Computed properties of NbPtTl (F-43m)

This crystal was modelled from NbPtGa (F-43m) by replacing Ga by Tl.

r2SCAN: meta-GGA DFT (VASP), gave the structure
G0W0@r2SCAN: many-body GW (VASP), at the r2SCAN geometry
PBEsol: plane-wave DFT (Quantum ESPRESSO), relaxed for itself

Computing times, on virtual CPUs of a shared Intel Xeon server
Method | k-points | One run
r2SCAN (VASP) | 9×9×9 | not given
PBEsol (Quantum ESPRESSO) | 9×9×9 | 83 s on 1 CPU
PBE0 (VASP) | 5×5×5 | not given
HSE06 (VASP) | 4×4×4 | not given
G0W0@r2SCAN (VASP) | 6×6×6 | not given
QSGW (VASP) | 4×4×4 | not given
RPA@r2SCAN (VASP) | n/a | not given
One run is the wall time to compute the 3-atom cell from scratch, at fixed geometry with those k-points, plus any analysis of its bands, orbitals and charges, which differs between methods. Semilocal runs correct the energies, forces and stresses of HSE06 (VASP) for a coarse k-mesh, and a single run's time leaves them out. The RPA's time for a cell covers about twenty starts of its program, on the primitive cell and several k-meshes, which count as one run.

The G0W0@r2SCAN gap is rough, as its basis and k-mesh aren't fully converged. Spin-orbit coupling is left out of the properties listed below, though the crystal holds Pt and Tl.

The crystal is cubic (F-43m). Its primitive cell in POSCAR format:
NbPtTl
1.0
0 3.1453 3.1453
3.1453 0 3.1453
3.1453 3.1453 0
Tl Nb Pt
1 1 1
Direct
0.5 0.5 0.5
0 0 0
0.75 0.75 0.75

Property | Method and value
Band gap (eV) | r2SCAN gives 0.88, G0W0@r2SCAN gives 1.16, PBEsol gives 0.70
Formation energy (eV/atom) | r2SCAN gives −0.222, PBEsol gives −0.129
Volume per atom (Å³) | r2SCAN gives 20.74, PBEsol gives 20.31
Bulk modulus (GPa) | PBEsol gives 163

In r2SCAN the gap is direct; the valence edge is mainly Tl p and Pt p; the conduction edge is mainly Nb d. QSGW tends to overestimate gaps. The self-consistent QSGW in the program VASP gives a band gap of 1.02 eV. PBE0 typically makes a semiconductor's gap 0.5 eV too wide. The hybrid PBE0 in the program VASP disagrees on the band gap, giving 1.77 eV.

At 0 K, PBEsol finds no imaginary vibration at the zone centre. The RPA's numerical error is about 5 meV per atom in a crystal with a clear gap and 15 in one without, or at times three times that, so it doesn't resolve smaller differences. In RPA@r2SCAN (VASP), at the r2SCAN geometry, this crystal's formation energy from the elements is −0.161 eV/atom.